Relaxed structures: ScSbNi2O6

Biaxial strain was applied to ScSbNi2O6 in the (11-20) plane. Positive strain is tensile. The atoms and the rest of the lattice relaxed, so that the only stress is the imposed one.

ScSbNi2O6 (R3), spin-polarized, not the ground state, relaxed in HSE06:
{"group": "R3", "cell": {"a": 5.167, "c": 14.034}, "sites": [["Ni", "3a", 0, 0, 0.0002], ["Ni", "3a", 0, 0, 0.5048], ["O", "9b", 0.0018, 0.7056, 0.3967], ["O", "9b", 0.0127, 0.3639, 0.5685], ["Sb", "3a", 0, 0, 0.303], ["Sc", "3a", 0, 0, 0.7966]]}

ScSbNi2O6 (R3), -0.5% biaxial strain in the (11-20) plane, spin-polarized, not the ground state, relaxed in HSE06:
10
Lattice="4.042 -2.7454 2.5953 0.5395 -5.4943 0.0009 4.0413 -2.7446 -2.5934" pbc="T T T"
Ni 4.041 -2.752 -2.593
O 4.855 -6.278 -1.852
O 2.389 -5.171 -0.771
O 4.46 -3.542 -0.761
Sc 6.871 -8.745 0.005
Ni 4.353 -5.548 0.001
Sb 2.613 -3.325 -0.001
O 6.176 -5.245 0.881
O 3.673 -7.208 0.982
O 3.416 -4.364 1.527

ScSbNi2O6 (R3), -0.5% biaxial strain in the (11-20) plane, spin-polarized, not the ground state, relaxed in PBEsol:
10
Lattice="4.0302 -2.7393 2.5871 0.5408 -5.4778 0.0009 4.0293 -2.7385 -2.5849" pbc="T T T"
O 4.821 -6.274 -1.816
O 2.366 -5.18 -0.755
O 4.453 -3.538 -0.791
Sc 6.857 -8.728 0.006
Ni 4.337 -5.526 0.001
Ni 8.057 -5.482 0.003
Sb 2.601 -3.31 0
O 6.147 -5.239 0.843
O 3.692 -7.162 0.987
O 3.432 -4.342 1.539

ScSbNi2O6 (R3), -0.5% biaxial strain in the (11-20) plane, spin-polarized, not the ground state, relaxed in r2SCAN:
10
Lattice="4.0425 -2.7462 2.5955 0.5403 -5.4948 0.0009 4.0418 -2.7454 -2.5935" pbc="T T T"
O 4.851 -6.283 -1.84
O 2.383 -5.18 -0.765
O 4.462 -3.545 -0.774
Sc 6.872 -8.747 0.005
Ni 4.353 -5.547 0.001
Ni 8.082 -5.497 0.003
Sb 2.611 -3.323 -0.001
O 6.171 -5.251 0.87
O 3.685 -7.2 0.982
O 3.427 -4.36 1.533

ScSbNi2O6 (R3), -1% biaxial strain in the (11-20) plane, spin-polarized, not the ground state, relaxed in HSE06:
10
Lattice="4.0221 -2.732 2.6072 0.5368 -5.4667 0.0018 4.0207 -2.7304 -2.6033" pbc="T T T"
O 4.828 -6.245 -1.856
O 2.375 -5.149 -0.772
O 4.44 -3.524 -0.767
Sc 6.838 -8.695 0.011
Ni 4.332 -5.524 0.002
Ni 8.041 -5.474 0.005
Sb 2.6 -3.305 -0.001
O 6.144 -5.221 0.888
O 3.656 -7.169 0.991
O 3.401 -4.342 1.529

ScSbNi2O6 (R3), -1% biaxial strain in the (11-20) plane, spin-polarized, not the ground state, relaxed in PBEsol:
10
Lattice="4.0104 -2.726 2.6005 0.538 -5.4503 0.002 4.0086 -2.7243 -2.596" pbc="T T T"
O 4.795 -6.242 -1.82
O 2.354 -5.157 -0.757
O 4.433 -3.519 -0.797
Sc 6.823 -8.678 0.012
Ni 4.316 -5.501 0.002
Ni 8.014 -5.46 0.006
Sb 2.588 -3.29 -0.001
O 6.116 -5.214 0.85
O 3.674 -7.124 0.997
O 3.416 -4.321 1.54

ScSbNi2O6 (R3), -1% biaxial strain in the (11-20) plane, spin-polarized, not the ground state, relaxed in r2SCAN:
10
Lattice="4.0226 -2.7329 2.608 0.5375 -5.4672 0.0019 4.021 -2.7312 -2.6038" pbc="T T T"
O 4.824 -6.25 -1.844
O 2.37 -5.158 -0.766
O 4.442 -3.526 -0.78
Sc 6.839 -8.697 0.011
Ni 4.332 -5.523 0.002
Ni 8.039 -5.474 0.006
Sb 2.598 -3.303 -0.001
O 6.14 -5.226 0.877
O 3.667 -7.162 0.992
O 3.411 -4.339 1.534

ScSbNi2O6 (R3), -1.5% biaxial strain in the (11-20) plane, spin-polarized, not the ground state, relaxed in HSE06:
10
Lattice="4.0022 -2.7187 2.6191 0.5341 -5.4391 0.0027 4 -2.7162 -2.6133" pbc="T T T"
O 4.801 -6.212 -1.86
O 2.362 -5.127 -0.773
O 4.419 -3.505 -0.773
Sc 6.805 -8.645 0.016
Ni 4.31 -5.499 0.003
Ni 7.998 -5.451 0.008
Sb 2.586 -3.285 -0.002
O 6.112 -5.196 0.895
O 3.639 -7.13 1
O 3.385 -4.321 1.531

ScSbNi2O6 (R3), -1.5% biaxial strain in the (11-20) plane, spin-polarized, not the ground state, relaxed in PBEsol:
10
Lattice="3.9907 -2.7129 2.6143 0.5353 -5.4227 0.0035 3.9878 -2.7098 -2.6067" pbc="T T T"
O 4.769 -6.209 -1.823
O 2.341 -5.136 -0.758
O 4.412 -3.499 -0.804
Sc 6.789 -8.628 0.02
Ni 4.297 -5.476 0.003
Ni 7.971 -5.438 0.01
Sb 2.574 -3.269 -0.001
O 6.085 -5.19 0.859
O 3.656 -7.086 1.01
O 3.399 -4.301 1.542

ScSbNi2O6 (R3), -1.5% biaxial strain in the (11-20) plane, spin-polarized, not the ground state, relaxed in r2SCAN:
10
Lattice="4.0028 -2.7196 2.6207 0.5348 -5.4396 0.0031 4.0003 -2.7168 -2.614" pbc="T T T"
O 4.797 -6.217 -1.847
O 2.356 -5.136 -0.767
O 4.421 -3.507 -0.786
Sc 6.806 -8.647 0.017
Ni 4.311 -5.498 0.003
Ni 7.997 -5.451 0.009
Sb 2.585 -3.283 -0.001
O 6.108 -5.202 0.885
O 3.65 -7.124 1.002
O 3.396 -4.318 1.536

ScSbNi2O6 (R3), -1.5% biaxial strain in the (11-20) plane, other dimensions held, spin-polarized, not the ground state, relaxed in HSE06:
10
Lattice="4.0011 -2.7174 2.5835 0.5341 -5.4391 0 4.0011 -2.7174 -2.5835" pbc="T T T"
Ni 4 -2.728 -2.582
O 4.802 -6.215 -1.838
O 2.361 -5.127 -0.766
O 4.418 -3.508 -0.769
Sc 6.802 -8.652 0.005
Ni 4.31 -5.494 -0.001
Sb 2.585 -3.287 -0.002
O 6.109 -5.194 0.872
O 3.64 -7.128 0.978
O 3.389 -4.318 1.519

ScSbNi2O6 (R3), -1.5% biaxial strain in the (11-20) plane, other dimensions held, spin-polarized, not the ground state, relaxed in PBEsol:
10
Lattice="3.9893 -2.7113 2.5738 0.5353 -5.4227 0 3.9893 -2.7113 -2.5738" pbc="T T T"
O 4.77 -6.212 -1.801
O 4.411 -3.504 -0.797
O 2.34 -5.135 -0.75
Sc 6.787 -8.634 0.006
Ni 4.293 -5.471 -0.002
Ni 7.975 -5.43 0.001
Sb 2.572 -3.272 -0.002
O 6.081 -5.188 0.833
O 3.659 -7.084 0.983
O 3.404 -4.298 1.528

ScSbNi2O6 (R3), -1.5% biaxial strain in the (11-20) plane, other dimensions held, spin-polarized, not the ground state, relaxed in r2SCAN:
10
Lattice="4.0015 -2.7182 2.5833 0.5348 -5.4396 0 4.0015 -2.7182 -2.5833" pbc="T T T"
O 4.799 -6.221 -1.825
O 2.356 -5.136 -0.759
O 4.42 -3.511 -0.781
Sc 6.803 -8.654 0.006
Ni 4.309 -5.493 -0.001
Ni 8 -5.445 0.001
Sb 2.583 -3.286 -0.002
O 6.105 -5.2 0.86
O 3.652 -7.122 0.978
O 3.4 -4.315 1.524
